Relaxed structures: Zr3Ta3Mo2Si4

Shear strain was applied to Zr3Ta3Mo2Si4 between [100] and [001]. The strain is the decrease of the right angle between them, in hundredths of a radian. Indices refer to the conventional cell of the ordered crystal (Amm2). Only the atoms relaxed in the strained cells.

Zr3Ta3Mo2Si4 (Amm2), +1.2% shear strain between [100] and [001], relaxed in r2SCAN (VASP):
{"group": "Cm", "cell": {"a": 8.937, "b": 8.744, "c": 5.127, "beta": 90.69}, "sites": [["Mo", "2a", 0.1627, 0.5, 0.9993], ["Mo", "2a", 0.3419, 0, 0.0015], ["Si", "4b", 0.2505, 0.2521, 0.7511], ["Si", "4b", 0.2509, 0.2524, 0.249], ["Ta", "2a", 0.3307, 0.5, 0.4998], ["Ta", "4b", 0.001, 0.339, 0.4998], ["Zr", "2a", 0.1599, 0, 0.5], ["Zr", "4b", 0.0001, 0.1634, 0.9998]]}

Zr3Ta3Mo2Si4 (Amm2), +1.2% shear strain between [100] and [001], relaxed in PBEsol (VASP):
{"group": "Cm", "cell": {"a": 8.872, "b": 8.674, "c": 5.111, "beta": 90.69}, "sites": [["Mo", "2a", 0.1614, 0.5, 0.9993], ["Mo", "2a", 0.3429, 0, 0.0013], ["Si", "4b", 0.2506, 0.2518, 0.7518], ["Si", "4b", 0.251, 0.252, 0.2483], ["Ta", "2a", 0.3309, 0.5, 0.5001], ["Ta", "4b", 0.0011, 0.3394, 0.4998], ["Zr", "2a", 0.1594, 0, 0.4998], ["Zr", "4b", 0.0001, 0.1629, 0.9999]]}

Zr3Ta3Mo2Si4 (Amm2), +2.4% shear strain between [100] and [001], relaxed in r2SCAN (VASP):
{"group": "Cm", "cell": {"a": 8.938, "b": 8.744, "c": 5.127, "beta": 91.38}, "sites": [["Mo", "2a", 0.1626, 0.5, 0.9987], ["Mo", "2a", 0.3419, 0, 0.0028], ["Si", "4b", 0.2503, 0.252, 0.7512], ["Si", "4b", 0.2511, 0.2525, 0.2489], ["Ta", "2a", 0.3306, 0.5, 0.4996], ["Ta", "4b", 0.001, 0.339, 0.4996], ["Zr", "2a", 0.1599, 0, 0.5], ["Zr", "4b", 0.0001, 0.1633, 0.9997]]}

Zr3Ta3Mo2Si4 (Amm2), +2.4% shear strain between [100] and [001], relaxed in PBEsol (VASP):
{"group": "Cm", "cell": {"a": 8.872, "b": 8.674, "c": 5.111, "beta": 91.38}, "sites": [["Mo", "2a", 0.1613, 0.5, 0.9988], ["Mo", "2a", 0.343, 0, 0.0025], ["Si", "4b", 0.2503, 0.2516, 0.7519], ["Si", "4b", 0.2512, 0.2522, 0.2482], ["Ta", "2a", 0.3309, 0.5, 0.5001], ["Ta", "4b", 0.0011, 0.3394, 0.4997], ["Zr", "2a", 0.1594, 0, 0.4996], ["Zr", "4b", 0.0001, 0.1628, 0.9997]]}

Zr3Ta3Mo2Si4 (Amm2), +3.6% shear strain between [100] and [001], relaxed in r2SCAN (VASP):
{"group": "Cm", "cell": {"a": 8.938, "b": 8.744, "c": 5.127, "beta": 92.06}, "sites": [["Mo", "2a", 0.1624, 0.5, 0.9981], ["Mo", "2a", 0.3421, 0, 0.0041], ["Si", "4b", 0.25, 0.252, 0.7514], ["Si", "4b", 0.2513, 0.2526, 0.2488], ["Ta", "2a", 0.3306, 0.5, 0.4995], ["Ta", "4b", 0.001, 0.3391, 0.4994], ["Zr", "2a", 0.16, 0, 0.5], ["Zr", "4b", 0.0001, 0.1632, 0.9996]]}

Zr3Ta3Mo2Si4 (Amm2), +3.6% shear strain between [100] and [001], relaxed in PBEsol (VASP):
{"group": "Cm", "cell": {"a": 8.873, "b": 8.674, "c": 5.111, "beta": 92.06}, "sites": [["Mo", "2a", 0.1611, 0.5, 0.9983], ["Mo", "2a", 0.3431, 0, 0.0036], ["Si", "4b", 0.2501, 0.2515, 0.752], ["Si", "4b", 0.2514, 0.2523, 0.2481], ["Ta", "2a", 0.3309, 0.5, 0.5003], ["Ta", "4b", 0.0011, 0.3395, 0.4995], ["Zr", "2a", 0.1594, 0, 0.4994], ["Zr", "4b", 0.0001, 0.1627, 0.9996]]}
